Relaxed structures: FeCo2

Biaxial strain was applied to FeCo2 in the (0001) plane. Positive strain is tensile. The atoms and the rest of the lattice relaxed, so that the only stress is the imposed one.

FeCo2 (P-6m2), -2.4% biaxial strain in the (0001) plane, spin-polarized, relaxed in PBEsol (doubtful):
{"group": "P-6m2", "cell": {"a": 2.384, "c": 11.846}, "sites": [["Co", "1c", "1/3", "2/3", 0], ["Co", "1f", "2/3", "1/3", 0.5], ["Co", "2h", "1/3", "2/3", 0.3304], ["Fe", "2i", "2/3", "1/3", 0.1643]]}

FeCo2 (P-6m2), +1.2% biaxial strain in the (0001) plane, spin-polarized, relaxed in PBEsol:
{"group": "P-6m2", "cell": {"a": 2.472, "c": 12.034}, "sites": [["Co", "1c", "1/3", "2/3", 0], ["Co", "1f", "2/3", "1/3", 0.5], ["Co", "2h", "1/3", "2/3", 0.3361], ["Fe", "2i", "2/3", "1/3", 0.1668]]}

FeCo2 (P-6m2), +2.4% biaxial strain in the (0001) plane, spin-polarized, relaxed in PBEsol (doubtful):
{"group": "P-6m2", "cell": {"a": 2.501, "c": 12.015}, "sites": [["Co", "1c", "1/3", "2/3", 0], ["Co", "1f", "2/3", "1/3", 0.5], ["Co", "2h", "1/3", "2/3", 0.3369], ["Fe", "2i", "2/3", "1/3", 0.1675]]}

FeCo2 (P-6m2), +2.4% biaxial strain in the (0001) plane, other dimensions held, spin-polarized, relaxed in PBEsol (doubtful):
{"group": "P-6m2", "cell": {"a": 2.501, "c": 12.019}, "sites": [["Co", "1c", "1/3", "2/3", 0], ["Co", "1f", "2/3", "1/3", 0.5], ["Co", "2h", "1/3", "2/3", 0.3369], ["Fe", "2i", "2/3", "1/3", 0.1676]]}
